Relaxed structures: Ba2Bi2O5

In Ba2Bi2O5, a fraction x of the Bi atoms was replaced by Sb. Every composition used one cell of 18 atoms with 4 of these sites, and the atoms and the lattice relaxed.

Ba2Bi2O5 (P21/c), relaxed in r2SCAN (our DFT code):
{"group": "P2_1/c", "cell": {"a": 7.416, "b": 7.543, "c": 6.169, "beta": 100.4}, "sites": [["Ba", "4e", 0.3663, 0.0759, 0.2242], ["Bi", "4e", 0.1293, 0.6199, 0.23], ["O", "2a", 0, 0, 0], ["O", "4e", 0.3089, 0.7312, 0.9609], ["O", "4e", 0.314, 0.0873, 0.7572]]}

Ba2Bi2O5 (P21/c), relaxed in vdW-DF3-opt1 (Quantum ESPRESSO):
{"group": "P2_1/c", "cell": {"a": 7.356, "b": 7.552, "c": 6.067, "beta": 100.88}, "sites": [["Ba", "4e", 0.3662, 0.0762, 0.2232], ["Bi", "4e", 0.1269, 0.6233, 0.22], ["O", "2a", 0, 0, 0], ["O", "4e", 0.3099, 0.0891, 0.7422], ["O", "4e", 0.3142, 0.734, 0.963]]}

Ba2Bi2O5 (P21/c), relaxed in r2SCAN+D4 (our DFT code):
{"group": "P2_1/c", "cell": {"a": 7.371, "b": 7.536, "c": 6.115, "beta": 100.42}, "sites": [["Ba", "4e", 0.3665, 0.0765, 0.2247], ["Bi", "4e", 0.1282, 0.6209, 0.2268], ["O", "2a", 0, 0, 0], ["O", "4e", 0.3107, 0.7333, 0.961], ["O", "4e", 0.3119, 0.0877, 0.7501]]}

Ba4Bi3SbO10 (P1), relaxed in PBEsol (our DFT code):
18
Lattice="7.2984 -0.0234 0.0407 -0.0238 7.4655 0.0037 -1.0154 0.006 5.9791" pbc="T T T"
O 4.988 2.056 0.305
O 2.026 3.054 1.234
Sb 0.722 4.503 1.421
Ba 2.375 0.5 1.518
O 4.716 6.819 1.516
Bi 6.064 0.937 1.757
Ba 4.322 4.32 1.774
O -0.403 3.549 2.839
O 1.777 5.498 2.767
O 4.464 1.697 3.285
O 1.547 0.653 4.158
Bi 0.157 6.574 4.398
Ba 1.881 3.178 4.505
O 4.223 4.381 4.46
Bi 5.535 2.78 4.76
Ba 3.779 6.869 4.783
O 1.361 5.653 5.83
O 6.302 0.282 5.886

Ba4Bi3SbO10 (P1), relaxed in HSE06 (our DFT code):
18
Lattice="7.4021 0.0265 0.1127 0.0272 7.4995 0.0135 -0.9717 0.0071 6.121" pbc="T T T"
O 5.136 2.114 0.37
O 2.075 3.075 1.279
Sb 0.753 4.475 1.549
Ba 2.376 0.491 1.618
O 4.829 6.914 1.557
Bi 6.139 0.95 1.802
Ba 4.367 4.378 1.863
O 1.859 5.482 2.801
O -0.327 3.577 2.951
O 4.627 1.737 3.441
O 1.614 0.687 4.267
O 4.336 4.416 4.57
Bi 0.281 6.672 4.592
Ba 1.943 3.242 4.684
Bi 5.643 2.855 4.884
Ba 3.913 6.937 4.964
O 1.551 5.764 5.924
O -0.899 0.258 6.052

Ba2BiSbO5 (P21), relaxed in PBEsol (our DFT code):
{"group": "P2_1", "cell": {"a": 5.951, "b": 7.496, "c": 7.281, "beta": 99.43}, "sites": [["Ba", "2a", 0.0219, 0.4207, 0.6341], ["Ba", "2a", 0.4758, 0.5755, 0.355], ["Bi", "2a", 0.0288, 0.8725, 0.8747], ["O", "2a", 0.0028, 0.0834, 0.685], ["O", "2a", 0.2204, 0.2336, 0.3132], ["O", "2a", 0.2466, 0.5201, 0.9835], ["O", "2a", 0.2992, 0.7649, 0.6967], ["O", "2a", 0.4959, 0.9161, 0.3146], ["Sb", "2a", 0.4776, 0.1133, 0.1368]]}

Ba2BiSbO5 (P21), relaxed in vdW-DF3-opt1 (Quantum ESPRESSO):
{"group": "P2_1", "cell": {"a": 5.933, "b": 7.562, "c": 7.29, "beta": 98.99}, "sites": [["Ba", "2a", 0.0209, 0.421, 0.633], ["Ba", "2a", 0.4777, 0.5758, 0.3554], ["Bi", "2a", 0.0304, 0.8717, 0.8751], ["O", "2a", 0.0181, 0.0844, 0.69], ["O", "2a", 0.2193, 0.2405, 0.3178], ["O", "2a", 0.2481, 0.5178, 0.9851], ["O", "2a", 0.2973, 0.7581, 0.6915], ["O", "2a", 0.4812, 0.9158, 0.3112], ["Sb", "2a", 0.4751, 0.1148, 0.1367]]}

Ba2BiSbO5 (P21), relaxed in LDA (VASP):
{"group": "P2_1", "cell": {"a": 5.851, "b": 7.44, "c": 7.185, "beta": 99.72}, "sites": [["Ba", "2a", 0.0211, 0.4192, 0.6307], ["Ba", "2a", 0.476, 0.5765, 0.3554], ["Bi", "2a", 0.0336, 0.87, 0.8807], ["O", "2a", 0.0066, 0.0841, 0.6877], ["O", "2a", 0.2247, 0.2332, 0.3138], ["O", "2a", 0.2448, 0.5224, 0.9826], ["O", "2a", 0.2967, 0.764, 0.6939], ["O", "2a", 0.4913, 0.915, 0.313], ["Sb", "2a", 0.4723, 0.1157, 0.1362]]}

Ba2BiSbO5 (P21), relaxed in r2SCAN+D4 (our DFT code):
{"group": "P2_1", "cell": {"a": 5.955, "b": 7.565, "c": 7.293, "beta": 98.22}, "sites": [["Ba", "2a", 0.019, 0.4203, 0.6341], ["Ba", "2a", 0.4812, 0.5765, 0.3563], ["Bi", "2a", 0.0239, 0.8729, 0.8714], ["O", "2a", 0.0163, 0.0831, 0.6884], ["O", "2a", 0.2174, 0.2434, 0.3194], ["O", "2a", 0.251, 0.5168, 0.9846], ["O", "2a", 0.2996, 0.7568, 0.6953], ["O", "2a", 0.483, 0.9178, 0.3112], ["Sb", "2a", 0.4814, 0.1124, 0.137]]}

Ba2BiSbO5 (P21), relaxed in HSE06 (our DFT code):
{"group": "P2_1", "cell": {"a": 6.058, "b": 7.533, "c": 7.362, "beta": 98.39}, "sites": [["Ba", "2a", 0.0214, 0.4217, 0.6356], ["Ba", "2a", 0.4788, 0.5744, 0.3577], ["Bi", "2a", 0.019, 0.8746, 0.8669], ["O", "2a", 0.0004, 0.083, 0.6839], ["O", "2a", 0.212, 0.2381, 0.3171], ["O", "2a", 0.2508, 0.5169, 0.9845], ["O", "2a", 0.3032, 0.7643, 0.7041], ["O", "2a", 0.4981, 0.4186, 0.6854], ["Sb", "2a", 0.4899, 0.1086, 0.1357]]}

Ba4BiSb3O10 (P1), relaxed in HSE06 (our DFT code):
18
Lattice="7.3271 -0.0538 0.0988 -0.0544 7.4913 -0.0408 -0.9724 -0.0244 6.0919" pbc="T T T"
O 5.137 2.009 0.296
O 2.049 3.071 1.196
Sb 0.715 4.478 1.472
O 4.734 6.867 1.486
Ba 2.393 0.469 1.636
Bi 6.142 0.898 1.832
Ba 4.328 4.317 1.845
O 1.86 5.418 2.748
O -0.423 3.487 2.752
O 4.609 1.622 3.467
O 1.54 0.648 4.236
Ba 1.635 3.244 4.601
O 4.175 4.208 4.586
Sb 0.196 6.735 4.581
Sb 5.393 2.742 4.896
Ba 3.792 6.805 4.878
O 1.423 5.81 5.77
O -0.784 0.186 6.04
